Relaxed structures: CO2

Films of CO2 with (001) faces were cut to different thicknesses. Each has the bulk's composition, and bare surfaces. The in-plane lattice was held at the bulk's, and all atoms relaxed.

The (001) surface of CO2 (P41212), 4.2 Å film, relaxed in PBEsol (Quantum ESPRESSO):
9
Lattice="4.029 0 0 0 4.029 0 0 0 16.2345" pbc="T T F"
O 1.195 4.028 5.908
C 0.768 3.438 6.844
O 3.444 3.18 6.958
O 1.399 2.933 7.941
C 2.805 2.805 8.117
O 2.933 1.399 8.294
O 3.18 3.444 9.277
C 3.438 0.768 9.39
O 4.028 1.195 10.327

The (001) surface of CO2 (P41212), 5.6 Å film, relaxed in PBEsol (Quantum ESPRESSO):
12
Lattice="4.029 0 0 0 4.029 0 0 0 17.6299" pbc="T T F"
O 1.137 0.226 6.058
C 0.723 3.532 6.902
O 3.4 3.241 6.984
O 1.36 2.851 7.885
C 2.762 2.817 8.119
O 2.995 1.435 8.314
O 3.048 3.449 9.315
C 3.281 0.802 9.51
O 0.655 0.836 9.745
O 2.643 1.227 10.646
C 1.292 1.517 10.728
O 0.877 2.241 11.571

The (001) surface of CO2 (P41212), 7.0 Å film, relaxed in PBEsol (Quantum ESPRESSO):
15
Lattice="4.029 0 0 0 4.029 0 0 0 19.0254" pbc="T T F"
O 1.097 0.167 6.009
C 0.689 3.504 6.882
O 3.369 3.194 6.969
O 1.328 2.89 7.905
C 2.728 2.805 8.118
O 2.905 1.409 8.33
O 3.072 3.427 9.297
C 3.24 0.789 9.513
O 0.602 0.957 9.728
O 2.62 1.124 10.696
C 1.224 1.301 10.908
O 1.139 2.701 11.121
O 0.835 0.66 12.056
C 0.525 3.34 12.144
O 3.862 2.932 13.017
